Relaxed structures: Y2ScInN4

Films of Y2ScInN4 with (010) faces were cut to different thicknesses. Each has the bulk's composition, and bare surfaces. Indices refer to the conventional cell of the ordered crystal (Cm). The in-plane lattice was held at the bulk's, and all atoms relaxed.

The (010) surface of Y2ScInN4 (Cm), 5.1 Å film, relaxed in PBE (Quantum ESPRESSO):
24
Lattice="5.8393 0.0002 0 -1.7752 10.9975 0 0 0 16.3767" pbc="T T F"
In 3.299 0.217 6.466
Y 1.159 2.759 6.554
N 3.057 4.083 6.641
Y 4.868 5.554 6.556
N 1.088 6.813 6.602
N -1.306 9.269 6.576
N 5.041 1.523 6.69
Sc 2.846 8.247 6.702
N 2.073 1.496 8.188
Sc 4.029 2.8 8.188
N -0.002 4.118 8.188
In 2.012 5.474 8.188
N 3.954 6.841 8.188
Y 0.021 8.283 8.188
N 2.043 9.6 8.188
Y -1.658 10.934 8.188
N 5.041 1.523 9.686
N 3.057 4.083 9.736
Sc 2.846 8.247 9.675
Y 1.159 2.759 9.823
Y 4.868 5.554 9.821
N 1.088 6.813 9.775
N -1.306 9.269 9.801
In 3.299 0.217 9.911

The (010) surface of Y2ScInN4 (Cm), 6.8 Å film, relaxed in PBE (Quantum ESPRESSO):
32
Lattice="5.8393 0.0002 0 -1.7752 10.9975 0 0 0 18.065" pbc="T T F"
Y 1.014 2.727 6.391
N 3.033 4.036 6.428
Y -0.839 5.609 6.48
N 4.84 1.385 6.641
N 1.167 6.957 6.656
N -1.105 9.403 6.715
In 3.066 0.058 6.805
Sc 3.018 8.257 6.896
In 2.133 5.433 7.828
Sc 3.892 2.835 7.853
N -0.029 4.067 7.879
N 1.92 1.518 7.951
Y 0.03 0.015 8.136
N 4.05 6.83 8.057
Y 0.142 8.268 8.199
N 2.116 9.585 8.299
N 3.004 4.086 9.766
Y 1.029 2.769 9.866
Y -0.857 5.514 9.929
N 4.938 1.331 10.008
N 1.032 7.016 10.114
Sc 3.005 8.334 10.212
N -0.917 9.566 10.186
In 1.245 10.932 10.237
Sc 3.906 2.758 11.169
N -0.217 3.904 11.35
In 2.178 5.556 11.26
N 2.055 1.459 11.409
N 3.952 6.884 11.424
Y 0.049 0.11 11.585
N 2.145 9.535 11.637
Y 0.126 8.226 11.674

The (010) surface of Y2ScInN4 (Cm), 8.4 Å film, relaxed in PBE (Quantum ESPRESSO):
40
Lattice="5.8393 0.0002 0 -1.7752 10.9975 0 0 0 19.7534" pbc="T T F"
Y 0.778 2.766 6.509
Y 4.056 5.531 6.458
In 2.948 0.018 6.62
N 4.663 1.366 6.639
N 2.047 6.944 6.56
N -0.569 9.654 6.6
N 2.695 3.954 6.69
Sc 3.398 8.43 6.792
N -0.271 4.086 8.008
Y 0.494 8.157 8.048
Y 0.071 0.048 8.132
N 1.807 1.549 8.1
Sc 3.71 2.692 8.129
In 1.693 5.342 8.181
N 4.284 7.061 8.21
N 2.394 9.502 8.265
N 4.725 1.388 9.877
Y 0.864 2.754 9.877
N 2.831 4.028 9.877
Y 4.751 5.514 9.877
N 1.15 6.72 9.877
Sc 3.464 8.338 9.877
N -0.6 9.639 9.877
In 1.284 10.876 9.877
N 4.284 7.061 11.543
N 2.394 9.502 11.488
Y 0.071 0.048 11.621
Sc 3.71 2.692 11.624
In 1.693 5.342 11.572
N 1.807 1.549 11.653
N -0.271 4.086 11.746
Y 0.494 8.157 11.705
Sc 3.398 8.43 12.962
In 2.948 0.018 13.133
N 4.663 1.366 13.115
N 2.695 3.954 13.063
Y 0.778 2.766 13.245
N 2.047 6.944 13.193
N -0.569 9.654 13.154
Y 4.056 5.531 13.295
